Relaxed structures: LiMnPO4

The crystal structure of LiMnPO4 was changed from Pnma to I-4 or R-3. The composition was held, and the atoms and the lattice relaxed within each structure's symmetry.

LiMnPO4 (I-4), spin-polarized, relaxed in PBEsol (VASP):
{"group": "I-4", "cell": {"a": 4.829, "c": 7.448}, "sites": [["Li", "2b", 0, 0, 0.5], ["Mn", "2a", 0, 0, 0], ["O", "8g", 0.1827, 0.3092, 0.6313], ["P", "2d", 0, 0.5, 0.75]]}

LiMnPO4 (R-3), spin-polarized, not the ground state, relaxed in PBEsol (VASP):
{"group": "R-3", "cell": {"a": 4.971, "c": 23.14}, "sites": [["Li", "6c", 0, 0, 0.2788], ["Mn", "6c", 0, 0, 0.1517], ["O", "6c", 0, 0, 0.3571], ["O", "18f", 0.0204, 0.6321, 0.1123], ["P", "6c", 0, 0, 0.4216]]}

LiMnPO4 (R-3), spin-polarized, not the ground state, relaxed in PBE (SIESTA):
{"group": "R-3", "cell": {"a": 5.023, "c": 23.439}, "sites": [["Li", "6c", 0, 0, 0.2794], ["Mn", "6c", 0, 0, 0.1512], ["O", "6c", 0, 0, 0.3576], ["O", "18f", 0.0181, 0.6289, 0.1126], ["P", "6c", 0, 0, 0.4219]]}
